Relaxed structures: ScAl2

In ScAl2, every Sc atom was replaced by Y, Zr, Lu or Hf. Each began in the structure of ScAl2, and the atoms and the lattice relaxed within its symmetry.

YAl2 (Fd-3m), relaxed in PBE (VASP):
{"group": "Fd-3m", "origin": 2, "cell": {"a": 7.874}, "sites": [["Al", "16d", 0, 0, 0.5], ["Y", "8a", 0.125, 0.125, 0.125]]}

LuAl2 (Fd-3m), relaxed in PBE (VASP):
{"group": "Fd-3m", "origin": 2, "cell": {"a": 7.749}, "sites": [["Al", "16d", 0, 0, 0.5], ["Lu", "8a", 0.125, 0.125, 0.125]]}

HfAl2 (Fd-3m), relaxed in PBEsol (GPAW):
{"group": "Fd-3m", "origin": 2, "cell": {"a": 7.42}, "sites": [["Al", "16d", 0, 0, 0.5], ["Hf", "8a", 0.125, 0.125, 0.125]]}

LuAl2 (Fd-3m), held on the lattice of ScAl2, relaxed in PBE (VASP):
{"group": "Fd-3m", "origin": 2, "cell": {"a": 7.587}, "sites": [["Al", "16d", 0, 0, 0.5], ["Lu", "8a", 0.125, 0.125, 0.125]]}
